NbW2S5Se (P3m1)

NbW2S5Se was derived from MoSn2S5Se (P3m1; itself made from SnS2 by substitution) by replacing Mo by Nb, then replacing Sn by W.

VASP relaxed the cell in r2SCAN+rVV10, with PBE PAW potentials (S, Se, Nb_sv, W_sv), a 500 eV cutoff, Gaussian smearing of 0.1 eV. That geometry also served for the hybrid HSE06 (VASP) and RPA@r2SCAN (VASP).

Computing times, on virtual CPUs of a shared AMD EPYC server
Method | k-points | One run
r2SCAN+rVV10 (VASP) | 10×10×2 | 4 min on 6 CPUs
r2SCAN-L (VASP) | 10×10×2 | 4.5 min on 1 CPU
HSE06 (VASP) | 10×10×2 | 25 min on 16 CPUs
RPA@r2SCAN (VASP) | n/a | 2.5 h on 16 CPUs
One run is the wall time to compute the 9-atom cell from scratch, at fixed geometry with those k-points, plus any analysis of its bands, orbitals and charges, which differs between methods. HSE06 (VASP) takes its exact exchange from every second k-point along each axis. The RPA's time for a cell covers about twenty starts of its program, on the primitive cell and several k-meshes, which count as one run.

A machine-learned potential finds that this structure, once disturbed, distorts and gains at least 86 meV per atom. The formation energy's elemental references include the S8 molecule. The RPA's numerical error is about 5 meV per atom in a crystal with a clear gap and 15 in one without, or at times three times that, so it doesn't resolve smaller differences. HSE06 tends to make a metal's bands too wide and its moments too large, so a GGA is often nearer to measurement. The density of states is a broadened average over interpolated bands, and can be 20% or more from the value at the Fermi level itself.

The crystal is trigonal (P3m1). Its primitive cell in POSCAR format:
NbW2S5Se
1.0
1.6492 2.8566 0
1.6492 -2.8566 0
0 0 -18.0586
S Se Nb W
5 1 1 2
Direct
0.6667 0.3333 0.0782
0.6667 0.3333 0.4267
0 0 0.5843
0.6667 0.3333 0.7512
0 0 0.9115
0 0 0.2444
0.3333 0.6667 0.3412
0.3333 0.6667 0.9948
0.3333 0.6667 0.6677

Property | Method and value
Formation energy (eV/atom) | r2SCAN+rVV10 gives −0.790, RPA@r2SCAN gives −0.761
Volume per atom (Å³) | r2SCAN+rVV10 gives 18.91
Density of states at E_F (states/eV per atom) | r2SCAN+rVV10 gives 0.45, HSE06 gives 0.33

It has no band gap in r2SCAN+rVV10, and the states at the Fermi level are mainly W d, Nb d and S p. It has none in HSE06 either.